Relaxed structures: Ge3Si3N8

In Ge3Si3N8, one Si atom in 6 was replaced by Ga, In or Sb. All runs used one cell of 28 atoms, in which the atoms and the lattice relaxed.

Ga substituting for Si in Ge3Si3N8 (R-3m), 1 in 6, relaxed in PBEsol (VASP):
{"group": "C2/m", "cell": {"a": 9.796, "b": 5.68, "c": 9.876, "beta": 109.36}, "sites": [["Ga", "2c", 0, 0, 0.5], ["Ge", "4i", 0.0629, 0, 0.1835], ["Ge", "4i", 0.0648, 0.5, 0.6882], ["Ge", "4i", 0.2486, 0.5, 0.2491], ["N", "4i", 0.1308, 0.5, 0.8919], ["N", "4i", 0.1384, 0, 0.3863], ["N", "4i", 0.1395, 0.5, 0.3861], ["N", "4i", 0.1408, 0, 0.8859], ["N", "8j", 0.1267, 0.2698, 0.1123], ["N", "8j", 0.137, 0.2398, 0.6206], ["Si", "2b", 0, 0.5, 0], ["Si", "4e", 0.25, 0.25, 0], ["Si", "4f", 0.25, 0.25, 0.5]]}

In substituting for Si in Ge3Si3N8 (R-3m), 1 in 6, relaxed in PBEsol (VASP):
{"group": "C2/m", "cell": {"a": 9.932, "b": 5.712, "c": 9.935, "beta": 109.2}, "sites": [["Ge", "4i", 0.0618, 0, 0.1814], ["Ge", "4i", 0.068, 0.5, 0.6909], ["Ge", "4i", 0.2433, 0.5, 0.2466], ["In", "2c", 0, 0, 0.5], ["N", "4i", 0.1317, 0.5, 0.8931], ["N", "4i", 0.1369, 0.5, 0.3862], ["N", "4i", 0.142, 0, 0.8857], ["N", "4i", 0.1435, 0, 0.3836], ["N", "8j", 0.125, 0.2703, 0.1106], ["N", "8j", 0.1469, 0.2462, 0.6276], ["Si", "2b", 0, 0.5, 0], ["Si", "4e", 0.25, 0.25, 0], ["Si", "4f", 0.25, 0.25, 0.5]]}

Sb substituting for Si in Ge3Si3N8 (R-3m), 1 in 6, relaxed in PBEsol (VASP):
{"group": "C2/m", "cell": {"a": 9.993, "b": 5.692, "c": 9.959, "beta": 108.77}, "sites": [["Ge", "4i", 0.0578, 0, 0.18], ["Ge", "4i", 0.0639, 0.5, 0.6929], ["Ge", "4i", 0.2412, 0.5, 0.245], ["N", "4i", 0.1326, 0.5, 0.8948], ["N", "4i", 0.1403, 0.5, 0.3875], ["N", "4i", 0.1406, 0, 0.3872], ["N", "4i", 0.1448, 0, 0.8869], ["N", "8j", 0.1248, 0.2691, 0.1115], ["N", "8j", 0.14, 0.2429, 0.6235], ["Sb", "2c", 0, 0, 0.5], ["Si", "2b", 0, 0.5, 0], ["Si", "4e", 0.25, 0.25, 0], ["Si", "4f", 0.25, 0.25, 0.5]]}
